Relaxed structures: CaGe4O9

In CaGe4O9, a fraction x of the Ge atoms was replaced by Sn. Every composition used one cell of 14 atoms with 4 of these sites, and the atoms and the lattice relaxed.

CaGe4O9 (C2), relaxed in HSE06 (VASP):
{"group": "C2", "cell": {"a": 7.219, "b": 11.13, "c": 4.713, "beta": 116.08}, "sites": [["Ca", "2a", 0, 0.9978, 0], ["Ge", "2a", 0, 0.6851, 0], ["Ge", "2b", 0, 0.5086, 0.5], ["Ge", "4c", 0.2247, 0.2842, 0.3167], ["O", "2a", 0, 0.2288, 0], ["O", "4c", 0.1057, 0.8147, 0.8467], ["O", "4c", 0.1428, 0.5709, 0.8728], ["O", "4c", 0.1993, 0.4189, 0.4888], ["O", "4c", 0.2206, 0.6725, 0.4014]]}

CaSnGe3O9 (C2), relaxed in PBEsol (VASP):
{"group": "C2", "cell": {"a": 7.35, "b": 11.186, "c": 4.971, "beta": 117.61}, "sites": [["Ca", "2a", 0, 0.0002, 0], ["Ge", "2b", 0, 0.5081, 0.5], ["Ge", "4c", 0.2234, 0.2895, 0.3119], ["O", "2a", 0, 0.2318, 0], ["O", "4c", 0.1091, 0.8249, 0.8393], ["O", "4c", 0.1524, 0.5595, 0.8755], ["O", "4c", 0.2017, 0.4176, 0.4999], ["O", "4c", 0.2244, 0.6676, 0.4401], ["Sn", "2a", 0, 0.6843, 0]]}

CaSnGe3O9 (C2), relaxed in r2SCAN (VASP):
{"group": "C2", "cell": {"a": 7.367, "b": 11.293, "c": 4.944, "beta": 117.32}, "sites": [["Ca", "2a", 0, 0.0002, 0], ["Ge", "2b", 0, 0.5037, 0.5], ["Ge", "4c", 0.2219, 0.2881, 0.312], ["O", "2a", 0, 0.2322, 0], ["O", "4c", 0.1107, 0.8227, 0.8392], ["O", "4c", 0.1487, 0.5614, 0.8668], ["O", "4c", 0.1995, 0.4175, 0.4922], ["O", "4c", 0.2303, 0.6713, 0.4329], ["Sn", "2a", 0, 0.6844, 0]]}

CaSn2Ge2O9 (C2), relaxed in PBEsol (VASP):
{"group": "C2", "cell": {"a": 7.469, "b": 11.496, "c": 5.034, "beta": 118.46}, "sites": [["Ca", "2a", 0, 0.9991, 0], ["Ge", "2a", 0, 0.6815, 0], ["Ge", "2b", 0, 0.508, 0.5], ["O", "2a", 0, 0.2191, 0], ["O", "4c", 0.0647, 0.8154, 0.8095], ["O", "4c", 0.1427, 0.584, 0.8408], ["O", "4c", 0.2039, 0.427, 0.5138], ["O", "4c", 0.2381, 0.663, 0.3522], ["Sn", "4c", 0.2467, 0.278, 0.3531]]}

CaSn2Ge2O9 (C2), relaxed in r2SCAN (VASP):
{"group": "C2", "cell": {"a": 7.465, "b": 11.542, "c": 5.023, "beta": 118.27}, "sites": [["Ca", "2a", 0, 0.9996, 0], ["Ge", "2a", 0, 0.6812, 0], ["Ge", "2b", 0, 0.5073, 0.5], ["O", "2a", 0, 0.2211, 0], ["O", "4c", 0.0655, 0.8136, 0.8095], ["O", "4c", 0.1393, 0.5832, 0.8394], ["O", "4c", 0.2019, 0.4267, 0.5104], ["O", "4c", 0.2381, 0.6647, 0.351], ["Sn", "4c", 0.2458, 0.2784, 0.3532]]}

CaSn3GeO9 (C2), relaxed in PBEsol (VASP):
{"group": "C2", "cell": {"a": 7.631, "b": 11.407, "c": 5.123, "beta": 115.99}, "sites": [["Ca", "2a", 0, 0.9919, 0], ["Ge", "2a", 0, 0.6815, 0], ["O", "2a", 0, 0.2186, 0], ["O", "4c", 0.09, 0.8164, 0.8566], ["O", "4c", 0.1602, 0.576, 0.9176], ["O", "4c", 0.1862, 0.6577, 0.4024], ["O", "4c", 0.2145, 0.4207, 0.541], ["Sn", "2b", 0, 0.533, 0.5], ["Sn", "4c", 0.2323, 0.288, 0.3177]]}

CaSn3GeO9 (C2), relaxed in r2SCAN (VASP):
{"group": "C2", "cell": {"a": 7.652, "b": 11.409, "c": 5.119, "beta": 115.65}, "sites": [["Ca", "2a", 0, 0.992, 0], ["Ge", "2a", 0, 0.6817, 0], ["O", "2a", 0, 0.2182, 0], ["O", "4c", 0.0949, 0.8152, 0.8632], ["O", "4c", 0.1578, 0.5756, 0.9165], ["O", "4c", 0.1822, 0.6596, 0.4022], ["O", "4c", 0.2113, 0.4207, 0.5341], ["Sn", "2b", 0, 0.5332, 0.5], ["Sn", "4c", 0.2302, 0.2877, 0.3143]]}

CaSn4O9 (C2), relaxed in PBEsol (VASP):
{"group": "C2", "cell": {"a": 7.745, "b": 11.556, "c": 5.346, "beta": 119.21}, "sites": [["Ca", "2a", 0, 0.9955, 0], ["O", "2a", 0, 0.2311, 0], ["O", "4c", 0.0782, 0.8221, 0.8266], ["O", "4c", 0.1712, 0.5645, 0.9221], ["O", "4c", 0.1953, 0.6529, 0.4386], ["O", "4c", 0.2133, 0.4181, 0.5507], ["Sn", "2a", 0, 0.6787, 0], ["Sn", "2b", 0, 0.5307, 0.5], ["Sn", "4c", 0.2397, 0.2956, 0.3256]]}

CaSn4O9 (C2), relaxed in r2SCAN (VASP):
{"group": "C2", "cell": {"a": 7.762, "b": 11.519, "c": 5.352, "beta": 118.44}, "sites": [["Ca", "2a", 0, 0.9957, 0], ["O", "2a", 0, 0.2279, 0], ["O", "4c", 0.0868, 0.8221, 0.8385], ["O", "4c", 0.1675, 0.5645, 0.9176], ["O", "4c", 0.1897, 0.6555, 0.4355], ["O", "4c", 0.2099, 0.4179, 0.541], ["Sn", "2a", 0, 0.6797, 0], ["Sn", "2b", 0, 0.5305, 0.5], ["Sn", "4c", 0.2353, 0.2944, 0.318]]}
